Relaxed structures: Hf2RuSi2

Films of Hf2RuSi2 with (100) faces were cut to different thicknesses. Each has the bulk's composition, and bare surfaces. Indices refer to the conventional cell of the ordered crystal (P4/mbm). The in-plane lattice was held at the bulk's, and all atoms relaxed.

Hf2RuSi2 (P4/mbm), relaxed in PBEsol:
{"group": "P4/mbm", "cell": {"a": 6.257, "c": 4.071}, "sites": [["Hf", "4g", 0.173, 0.673, 0], ["Ru", "2b", 0, 0, 0.5], ["Si", "4h", 0.1357, 0.3643, 0.5]]}

The (100) surface of Hf2RuSi2 (P4/mbm), 9.4 Å film, relaxed in r2SCAN:
15
Lattice="6.2786 0 0 0 4.1016 0 0 0 21.422" pbc="T T F"
Si 0.9 2.051 6.557
Hf 4.811 0 6.712
Ru 3.195 2.051 7.592
Hf 1.187 0 8.424
Si 5.554 2.051 8.375
Hf 4.379 0 9.745
Si 2.305 2.051 9.834
Ru 0 2.051 10.711
Si 3.973 2.051 11.588
Hf 1.899 0 11.677
Hf 5.092 0 12.998
Si 0.725 2.051 13.047
Ru 3.084 2.051 13.83
Hf 1.468 0 14.71
Si 5.379 2.051 14.865

The (100) surface of Hf2RuSi2 (P4/mbm), 9.4 Å film, relaxed in PBEsol:
15
Lattice="6.2574 0 0 0 4.0714 0 0 0 21.422" pbc="T T F"
Si 0.904 2.036 6.566
Hf 4.789 0 6.725
Ru 3.187 2.036 7.604
Hf 1.184 0 8.434
Si 5.54 2.036 8.385
Hf 4.36 0 9.746
Si 2.295 2.036 9.836
Ru 0 2.036 10.711
Si 3.962 2.036 11.585
Hf 1.897 0 11.676
Hf 5.073 0 12.988
Si 0.717 2.036 13.037
Ru 3.07 2.036 13.818
Hf 1.468 0 14.697
Si 5.353 2.036 14.856

The (100) surface of Hf2RuSi2 (P4/mbm), 12.5 Å film, relaxed in r2SCAN:
20
Lattice="6.2786 0 0 0 4.1016 0 0 0 24.5506" pbc="T T F"
Si 0.905 2.051 6.531
Hf 4.825 0 6.679
Ru 3.192 2.051 7.58
Si 5.558 2.051 8.349
Hf 1.191 0 8.408
Hf 4.371 0 9.694
Si 2.285 2.051 9.826
Ru 6.261 2.051 10.688
Si 3.961 2.051 11.572
Hf 1.985 0 11.702
Hf 5.125 0 12.848
Si 0.822 2.051 12.978
Ru 3.122 2.051 13.863
Si 5.424 2.051 14.725
Hf 1.232 0 14.856
Hf 4.33 0 16.143
Si 2.418 2.051 16.202
Ru 0.052 2.051 16.971
Hf 1.685 0 17.872
Si 4.044 2.051 18.019

The (100) surface of Hf2RuSi2 (P4/mbm), 12.5 Å film, relaxed in PBEsol:
20
Lattice="6.2574 0 0 0 4.0714 0 0 0 24.5506" pbc="T T F"
Si 0.908 2.036 6.548
Hf 4.802 0 6.699
Ru 3.184 2.036 7.598
Hf 1.185 0 8.425
Si 5.543 2.036 8.366
Hf 4.348 0 9.7
Si 2.274 2.036 9.834
Ru 6.24 2.036 10.696
Si 3.949 2.036 11.574
Hf 1.983 0 11.707
Hf 5.111 0 12.844
Si 0.82 2.036 12.976
Ru 3.111 2.036 13.855
Si 5.403 2.036 14.717
Hf 1.219 0 14.851
Hf 4.314 0 16.126
Si 2.414 2.036 16.184
Ru 0.055 2.036 16.953
Hf 1.673 0 17.851
Si 4.037 2.036 18.002

The (100) surface of Hf2RuSi2 (P4/mbm), 15.6 Å film, relaxed in r2SCAN:
25
Lattice="6.2786 0 0 0 4.1016 0 0 0 27.6793" pbc="T T F"
Si 0.894 2.051 6.525
Hf 4.829 0 6.66
Ru 3.187 2.051 7.568
Si 5.551 2.051 8.342
Hf 1.176 0 8.405
Hf 4.347 0 9.665
Si 2.272 2.051 9.815
Ru 6.257 2.051 10.682
Si 3.956 2.051 11.548
Hf 1.995 0 11.7
Hf 5.142 0 12.791
Si 0.841 2.051 12.971
Ru 3.139 2.051 13.84
Si 5.438 2.051 14.709
Hf 1.137 0 14.888
Hf 4.283 0 15.979
Si 2.323 2.051 16.131
Ru 0.021 2.051 16.998
Si 4.006 2.051 17.864
Hf 1.932 0 18.014
Hf 5.103 0 19.274
Si 0.728 2.051 19.338
Ru 3.091 2.051 20.111
Hf 1.45 0 21.019
Si 5.385 2.051 21.154

The (100) surface of Hf2RuSi2 (P4/mbm), 15.6 Å film, relaxed in PBEsol:
25
Lattice="6.2574 0 0 0 4.0714 0 0 0 27.6793" pbc="T T F"
Si 0.897 2.036 6.549
Hf 4.804 0 6.687
Ru 3.18 2.036 7.593
Hf 1.171 0 8.428
Si 5.537 2.036 8.366
Hf 4.325 0 9.679
Si 2.263 2.036 9.83
Ru 6.237 2.036 10.696
Si 3.945 2.036 11.558
Hf 1.995 0 11.712
Hf 5.133 0 12.791
Si 0.841 2.036 12.975
Ru 3.129 2.036 13.84
Si 5.416 2.036 14.704
Hf 1.124 0 14.888
Hf 4.262 0 15.967
Si 2.312 2.036 16.122
Ru 0.021 2.036 16.983
Si 3.995 2.036 17.849
Hf 1.933 0 18
Hf 5.086 0 19.251
Si 0.721 2.036 19.313
Ru 3.077 2.036 20.087
Hf 1.453 0 20.992
Si 5.36 2.036 21.131

The (100) surface of Hf2RuSi2 (P4/mbm), 18.8 Å film, relaxed in r2SCAN:
30
Lattice="6.2786 0 0 0 4.1016 0 0 0 30.808" pbc="T T F"
Si 0.899 2.051 6.523
Hf 4.836 0 6.654
Ru 3.193 2.051 7.561
Si 5.555 2.051 8.337
Hf 1.176 0 8.402
Hf 4.346 0 9.653
Si 2.275 2.051 9.809
Ru 6.261 2.051 10.675
Si 3.959 2.051 11.542
Hf 2.008 0 11.697
Hf 5.164 0 12.764
Si 0.851 2.051 12.962
Ru 3.142 2.051 13.835
Si 5.44 2.051 14.684
Hf 1.125 0 14.887
Hf 4.264 0 15.921
Si 2.301 2.051 16.124
Ru 0.002 2.051 16.973
Si 3.99 2.051 17.846
Hf 2.025 0 18.044
Hf 5.147 0 19.111
Si 0.82 2.051 19.266
Ru 3.122 2.051 20.133
Si 5.414 2.051 20.999
Hf 1.207 0 21.155
Hf 4.315 0 22.406
Si 2.415 2.051 22.471
Ru 0.053 2.051 23.247
Hf 1.697 0 24.154
Si 4.038 2.051 24.285

The (100) surface of Hf2RuSi2 (P4/mbm), 18.8 Å film, relaxed in PBEsol:
30
Lattice="6.2574 0 0 0 4.0714 0 0 0 30.808" pbc="T T F"
Si 0.902 2.036 6.551
Hf 4.809 0 6.687
Ru 3.184 2.036 7.592
Hf 1.173 0 8.428
Si 5.54 2.036 8.366
Hf 4.326 0 9.674
Si 2.265 2.036 9.83
Ru 6.24 2.036 10.695
Si 3.947 2.036 11.558
Hf 2.006 0 11.714
Hf 5.154 0 12.772
Si 0.851 2.036 12.973
Ru 3.13 2.036 13.842
Si 5.418 2.036 14.687
Hf 1.112 0 14.892
Hf 4.241 0 15.916
Si 2.29 2.036 16.121
Ru 0.002 2.036 16.966
Si 3.979 2.036 17.835
Hf 2.025 0 18.036
Hf 5.134 0 19.094
Si 0.818 2.036 19.25
Ru 3.112 2.036 20.113
Si 5.394 2.036 20.978
Hf 1.197 0 21.134
Hf 4.302 0 22.38
Si 2.412 2.036 22.442
Ru 0.056 2.036 23.216
Hf 1.68 0 24.121
Si 4.031 2.036 24.257
